Relaxed structures: Cs2CuF6

A uniaxial stress strained Cs2CuF6 along [111]. Positive strain is tensile. The atoms and the rest of the lattice relaxed, so that the only stress is the imposed one.

Cs2CuF6 (Fm-3m), spin-polarized, relaxed in PBE (GPAW):
{"group": "Fm-3m", "cell": {"a": 9.12}, "sites": [["Cs", "8c", 0.25, 0.25, 0.25], ["Cu", "4a", 0, 0, 0], ["F", "24e", 0, 0, 0.2053]]}

Cs2CuF6 (Fm-3m), -1% uniaxial strain along [111], spin-polarized, relaxed in PBE (GPAW):
{"group": "R-3m", "cell": {"a": 6.469, "c": 15.639}, "sites": [["Cs", "6c", 0, 0, 0.2509], ["Cu", "3a", 0, 0, 0], ["F", "18h", 0.0603, 0.5302, 0.7357]]}

Cs2CuF6 (Fm-3m), -2% uniaxial strain along [111], spin-polarized, relaxed in PBE (GPAW):
{"group": "R-3m", "cell": {"a": 6.492, "c": 15.481}, "sites": [["Cs", "6c", 0, 0, 0.252], ["Cu", "3a", 0, 0, 0], ["F", "18h", 0.0612, 0.5306, 0.7364]]}

Cs2CuF6 (Fm-3m), -3% uniaxial strain along [111], spin-polarized, relaxed in PBE (GPAW):
{"group": "R-3m", "cell": {"a": 6.519, "c": 15.323}, "sites": [["Cs", "6c", 0, 0, 0.2531], ["Cu", "3a", 0, 0, 0], ["F", "18h", 0.0622, 0.5311, 0.737]]}

Cs2CuF6 (Fm-3m), -3% uniaxial strain along [111], other dimensions held, spin-polarized, relaxed in PBE (GPAW):
{"group": "R-3m", "cell": {"a": 6.449, "c": 15.323}, "sites": [["Cs", "6c", 0, 0, 0.2524], ["Cu", "3a", 0, 0, 0], ["F", "18h", 0.0595, 0.5297, 0.737]]}
